Relaxed structures: Mg

One point defect at a time was put into pure Mg: Mg vacancy; H interstitial. The perfect cell has 36 atoms. Its lattice was held, and the atoms relaxed.

A neutral Mg vacancy in Mg (P63/mmc), 36-atom cell, relaxed in r2SCAN (VASP):
{"group": "P-6m2", "cell": {"a": 9.513, "c": 10.296}, "sites": [["Mg", "1b", 0, 0, 0.5], ["Mg", "1c", "1/3", "2/3", 0], ["Mg", "1d", "1/3", "2/3", 0.5], ["Mg", "1e", "2/3", "1/3", 0], ["Mg", "1f", "2/3", "1/3", 0.5], ["Mg", "6l", 0.3321, 0.0005, 0], ["Mg", "6m", 0.0006, 0.3342, 0.5], ["Mg", "6n", 0.1102, 0.2204, 0.2484], ["Mg", "6n", 0.1108, 0.5554, 0.2502], ["Mg", "6n", 0.444, 0.222, 0.2501]]}

A neutral H interstitial in Mg (P63/mmc), 36-atom cell, relaxed in r2SCAN (VASP):
{"group": "P3m1", "cell": {"a": 9.513, "c": 10.296}, "sites": [["H", "1b", "1/3", "2/3", 0.6765], ["Mg", "1a", 0, 0, 0.3745], ["Mg", "1a", 0, 0, 0.8734], ["Mg", "1b", "1/3", "2/3", 0.3663], ["Mg", "1b", "1/3", "2/3", 0.8732], ["Mg", "1c", "2/3", "1/3", 0.3734], ["Mg", "1c", "2/3", "1/3", 0.875], ["Mg", "3d", 0.219, 0.4381, 0.6223], ["Mg", "3d", 0.2217, 0.1109, 0.1239], ["Mg", "3d", 0.2218, 0.4435, 0.1222], ["Mg", "3d", 0.223, 0.1115, 0.624], ["Mg", "3d", 0.5556, 0.1111, 0.1246], ["Mg", "3d", 0.5561, 0.1122, 0.6243], ["Mg", "6e", 0.0004, 0.3338, 0.3739], ["Mg", "6e", 0.3336, 0.001, 0.8742]]}

A neutral H interstitial in Mg (P63/mmc), 36-atom cell, relaxed in PBEsol (VASP):
{"group": "P3m1", "cell": {"a": 9.506, "c": 10.342}, "sites": [["H", "1b", "1/3", "2/3", 0.6781], ["Mg", "1a", 0, 0, 0.3742], ["Mg", "1a", 0, 0, 0.8732], ["Mg", "1b", "1/3", "2/3", 0.3675], ["Mg", "1b", "1/3", "2/3", 0.8747], ["Mg", "1c", "2/3", "1/3", 0.3735], ["Mg", "1c", "2/3", "1/3", 0.8746], ["Mg", "3d", 0.2184, 0.4368, 0.6221], ["Mg", "3d", 0.2217, 0.1108, 0.1236], ["Mg", "3d", 0.2219, 0.4438, 0.1227], ["Mg", "3d", 0.223, 0.1115, 0.6238], ["Mg", "3d", 0.5556, 0.1112, 0.1243], ["Mg", "3d", 0.5559, 0.1117, 0.6241], ["Mg", "6e", 0.0002, 0.3337, 0.3737], ["Mg", "6e", 0.3336, 0.0008, 0.8741]]}
